Crystal record: SrNbP2O8 (C2/m)

This crystal was built from SrVP2O8 (C2/m) by replacing V by Nb.

r2SCAN: meta-GGA DFT (our DFT code), gave the structure
HSE06: hybrid DFT (our DFT code), relaxed for itself
PBEsol: plane-wave DFT (our DFT code), relaxed for itself

Computing times, on virtual CPUs of a shared AMD EPYC server
Method | k-points | One run
r2SCAN (our DFT code) | 8×8×5 | 1.8 min on 1 CPU
PBEsol (our DFT code) | 8×8×5 | 72 s on 1 CPU
r2SCAN+D3(BJ)-ATM (our DFT code) | 8×8×5 | 78 s on 1 CPU
TASK (VASP) | 8×8×5 | not given
HSE06 (our DFT code) | 8×8×5 | 61 s on 8 CPUs
PBEsol+DMFT (w2dynamics) | 8×8×4 | not given
One run is the wall time to compute the 12-atom cell from scratch, at fixed geometry with those k-points, plus any analysis of its bands, orbitals and charges, which differs between methods. DMFT's k-points and times are for primitive cells, which can have fewer atoms, and one run covers its bands and all the iterations of its loop.

The formation energy's elemental references include orthorhombic P. HSE06 tends to make a metal's bands too wide and its moments too large, so a GGA is often nearer to measurement. The density of states is a broadened average over interpolated bands, and can be 20% or more from the value at the Fermi level itself.

The crystal is monoclinic (C2/m). Its primitive cell in POSCAR format:
SrNbP2O8
1.0
4.1111 -2.6597 0.0188
4.1111 2.6597 0.0188
-0.51 0 7.4697
O P Nb Sr
8 2 1 1
Direct
0.2336 0.2336 0.5682
0.7664 0.7664 0.4318
0.2979 0.2979 0.9079
0.7021 0.7021 0.0921
0.7699 0.2909 0.2966
0.2301 0.7091 0.7034
0.7091 0.2301 0.7034
0.2909 0.7699 0.2966
0.3654 0.3654 0.7262
0.6346 0.6346 0.2738
0 0 0.5
0 0 0

At 0 K, r2SCAN finds no imaginary vibration at the zone centre, though the machine-learned potential PET-OMat-S finds a vibration that is very soft or unstable.

Formation energy (eV/atom): r2SCAN gives −2.753, HSE06 gives −2.640, PBEsol gives −2.604
Volume per atom (Å³): r2SCAN gives 13.62, HSE06 gives 13.79, PBEsol gives 13.52
Bulk modulus (GPa): PBEsol gives 67
Density of states within 0.4 eV of E_F (states/eV per atom): r2SCAN gives 0.37, HSE06 gives 0.17, PBEsol gives 0.47
Shear modulus (GPa): PBEsol gives 38
Debye temperature from elasticity (K): PBEsol gives 441

It has no band gap in r2SCAN, and the states at the Fermi level are mainly Nb d. It has none in HSE06 either. Dynamical mean-field theory (PBEsol+DMFT in w2dynamics; U = 3.1 eV and J = 0.48 eV on Nb d; a static U of 8 eV on O p and 2 eV on P p) describes the paramagnet at 600 K. Such results depend on U and J, and a gap is typically 0.6 eV off. The paramagnet is an insulator, whose states are 84% Nb d just below the gap and 82% just above. It has a gap of about 0.6 eV and unscreened d moments of up to 0.9 μB.